Relaxed structures: Sn

In pure Sn, a fraction x of the Sn atoms was replaced by Si. Every composition used one cell of 8 atoms, and the atoms and the lattice relaxed.

Sn3Si (I-42d), relaxed in PBEsol (VASP):
{"group": "I-42d", "cell": {"a": 7.91, "c": 6.149}, "sites": [["Si", "4a", 0, 0, 0], ["Sn", "4b", 0, 0, 0.5], ["Sn", "8d", 0.2186, 0.75, 0.125]]}

SnSi3 (I-42d), unstable to distortion according to a learned potential, relaxed in PBEsol (VASP):
{"group": "I-42d", "cell": {"a": 7.137, "c": 5.653}, "sites": [["Si", "4a", 0, 0, 0], ["Si", "8d", 0.2184, 0.75, 0.125], ["Sn", "4b", 0, 0, 0.5]]}
